Relaxed structures: AlBN2

In AlBN2, every N atom was replaced by P or As. Each began in the structure of AlBN2, and the atoms and the lattice relaxed within its symmetry.

AlBN2 (Cm), relaxed in PBEsol:
{"group": "Cm", "cell": {"a": 11.273, "b": 2.666, "c": 4.897, "beta": 110.06}, "sites": [["Al", "2a", 0.2102, 0, 0.5313], ["Al", "2a", 0.4479, 0, 0.4778], ["B", "2a", 0.0105, 0, 0.0279], ["B", "2a", 0.2531, 0.5, 0.07], ["N", "2a", 0.0017, 0.5, 0.8834], ["N", "2a", 0.034, 0, 0.3467], ["N", "2a", 0.248, 0, 0.9317], ["N", "2a", 0.2946, 0.5, 0.3978]]}

AlBP2 (Cm), relaxed in PBEsol:
{"group": "Cm", "cell": {"a": 14.03, "b": 3.31, "c": 6.117, "beta": 104.88}, "sites": [["Al", "2a", 0.2075, 0, 0.529], ["Al", "2a", 0.4428, 0, 0.4829], ["B", "2a", 0.0082, 0, 0.0267], ["B", "2a", 0.2611, 0.5, 0.0759], ["P", "2a", 0.037, 0, 0.3499], ["P", "2a", 0.2436, 0, 0.9253], ["P", "2a", 0.3017, 0.5, 0.4016], ["P", "2a", 0.4981, 0, 0.8753]]}

AlBAs2 (Cm), relaxed in PBEsol:
{"group": "Cm", "cell": {"a": 12.115, "b": 3.641, "c": 6.542, "beta": 99.07}, "sites": [["Al", "2a", 0.2231, 0, 0.8237], ["Al", "2a", 0.4648, 0, 0.569], ["As", "2a", 0.022, 0, 0.7999], ["As", "2a", 0.0401, 0.5, 0.2403], ["As", "2a", 0.2625, 0, 0.4667], ["As", "2a", 0.2988, 0.5, 0.0432], ["B", "2a", 0.215, 0.5, 0.3004], ["B", "2a", 0.4736, 0.5, 0.0902]]}
